Relaxed structures: InZnF3

In InZnF3, every Zn atom was replaced by Mg, Cd or Hg. Each began in the structure of InZnF3, and the atoms and the lattice relaxed within its symmetry.

InZnF3 (Pm-3m), relaxed in PBEsol (Quantum ESPRESSO):
{"group": "Pm-3m", "cell": {"a": 4.106}, "sites": [["F", "3d", 0, 0, 0.5], ["In", "1b", 0.5, 0.5, 0.5], ["Zn", "1a", 0, 0, 0]]}

InZnF3 (Pm-3m), relaxed in r2SCAN (VASP):
{"group": "Pm-3m", "cell": {"a": 4.118}, "sites": [["F", "3d", 0, 0, 0.5], ["In", "1b", 0.5, 0.5, 0.5], ["Zn", "1a", 0, 0, 0]]}

InZnF3 (Pm-3m), relaxed in LDA (GPAW):
{"group": "Pm-3m", "cell": {"a": 4.029}, "sites": [["F", "3d", 0, 0, 0.5], ["In", "1b", 0.5, 0.5, 0.5], ["Zn", "1a", 0, 0, 0]]}

InZnF3 (Pm-3m), relaxed in vdW-DF-cx (SIESTA):
{"group": "Pm-3m", "cell": {"a": 4.118}, "sites": [["F", "3d", 0, 0, 0.5], ["In", "1b", 0.5, 0.5, 0.5], ["Zn", "1a", 0, 0, 0]]}

InMgF3 (Pm-3m), relaxed in PBEsol (Quantum ESPRESSO):
{"group": "Pm-3m", "cell": {"a": 4.065}, "sites": [["F", "3d", 0, 0, 0.5], ["In", "1b", 0.5, 0.5, 0.5], ["Mg", "1a", 0, 0, 0]]}

InMgF3 (Pm-3m), relaxed in r2SCAN (VASP):
{"group": "Pm-3m", "cell": {"a": 4.062}, "sites": [["F", "3d", 0, 0, 0.5], ["In", "1b", 0.5, 0.5, 0.5], ["Mg", "1a", 0, 0, 0]]}

InMgF3 (Pm-3m), relaxed in LDA (GPAW):
{"group": "Pm-3m", "cell": {"a": 3.993}, "sites": [["F", "3d", 0, 0, 0.5], ["In", "1b", 0.5, 0.5, 0.5], ["Mg", "1a", 0, 0, 0]]}

InMgF3 (Pm-3m), relaxed in vdW-DF-cx (SIESTA):
{"group": "Pm-3m", "cell": {"a": 4.102}, "sites": [["F", "3d", 0, 0, 0.5], ["In", "1b", 0.5, 0.5, 0.5], ["Mg", "1a", 0, 0, 0]]}

InCdF3 (Pm-3m), unstable to distortion according to a learned potential, relaxed in PBEsol (Quantum ESPRESSO):
{"group": "Pm-3m", "cell": {"a": 4.397}, "sites": [["Cd", "1a", 0, 0, 0], ["F", "3d", 0, 0, 0.5], ["In", "1b", 0.5, 0.5, 0.5]]}

InCdF3 (Pm-3m), unstable to distortion according to a learned potential, relaxed in r2SCAN (VASP):
{"group": "Pm-3m", "cell": {"a": 4.42}, "sites": [["Cd", "1a", 0, 0, 0], ["F", "3d", 0, 0, 0.5], ["In", "1b", 0.5, 0.5, 0.5]]}

InCdF3 (Pm-3m), unstable to distortion according to a learned potential, relaxed in LDA (GPAW):
{"group": "Pm-3m", "cell": {"a": 4.315}, "sites": [["Cd", "1a", 0, 0, 0], ["F", "3d", 0, 0, 0.5], ["In", "1b", 0.5, 0.5, 0.5]]}

InCdF3 (Pm-3m), unstable to distortion according to a learned potential, relaxed in vdW-DF-cx (SIESTA):
{"group": "Pm-3m", "cell": {"a": 4.4}, "sites": [["Cd", "1a", 0, 0, 0], ["F", "3d", 0, 0, 0.5], ["In", "1b", 0.5, 0.5, 0.5]]}

InHgF3 (Pm-3m), unstable to distortion according to a learned potential, relaxed in PBEsol (Quantum ESPRESSO):
{"group": "Pm-3m", "cell": {"a": 4.516}, "sites": [["F", "3d", 0, 0, 0.5], ["Hg", "1a", 0, 0, 0], ["In", "1b", 0.5, 0.5, 0.5]]}

InHgF3 (Pm-3m), unstable to distortion according to a learned potential, relaxed in r2SCAN (VASP):
{"group": "Pm-3m", "cell": {"a": 4.538}, "sites": [["F", "3d", 0, 0, 0.5], ["Hg", "1a", 0, 0, 0], ["In", "1b", 0.5, 0.5, 0.5]]}

InHgF3 (Pm-3m), unstable to distortion according to a learned potential, relaxed in LDA (GPAW):
{"group": "Pm-3m", "cell": {"a": 4.443}, "sites": [["F", "3d", 0, 0, 0.5], ["Hg", "1a", 0, 0, 0], ["In", "1b", 0.5, 0.5, 0.5]]}

InHgF3 (Pm-3m), unstable to distortion according to a learned potential, relaxed in vdW-DF-cx (SIESTA):
{"group": "Pm-3m", "cell": {"a": 4.506}, "sites": [["F", "3d", 0, 0, 0.5], ["Hg", "1a", 0, 0, 0], ["In", "1b", 0.5, 0.5, 0.5]]}

InCdF3 (Pm-3m), held on the lattice of InZnF3, relaxed in HSE06 (VASP):
{"group": "Pm-3m", "cell": {"a": 4.157}, "sites": [["Cd", "1a", 0, 0, 0], ["F", "3d", 0, 0, 0.5], ["In", "1b", 0.5, 0.5, 0.5]]}

InCdF3 (Pm-3m), held on the lattice of InZnF3, relaxed in PBEsol (Quantum ESPRESSO):
{"group": "Pm-3m", "cell": {"a": 4.106}, "sites": [["Cd", "1a", 0, 0, 0], ["F", "3d", 0, 0, 0.5], ["In", "1b", 0.5, 0.5, 0.5]]}

InCdF3 (Pm-3m), held on the lattice of InZnF3, relaxed in r2SCAN (VASP):
{"group": "Pm-3m", "cell": {"a": 4.118}, "sites": [["Cd", "1a", 0, 0, 0], ["F", "3d", 0, 0, 0.5], ["In", "1b", 0.5, 0.5, 0.5]]}

InCdF3 (Pm-3m), held on the lattice of InZnF3, relaxed in LDA (GPAW):
{"group": "Pm-3m", "cell": {"a": 4.029}, "sites": [["Cd", "1a", 0, 0, 0], ["F", "3d", 0, 0, 0.5], ["In", "1b", 0.5, 0.5, 0.5]]}

InCdF3 (Pm-3m), held on the lattice of InZnF3, relaxed in vdW-DF-cx (SIESTA):
{"group": "Pm-3m", "cell": {"a": 4.119}, "sites": [["Cd", "1a", 0, 0, 0], ["F", "3d", 0, 0, 0.5], ["In", "1b", 0.5, 0.5, 0.5]]}
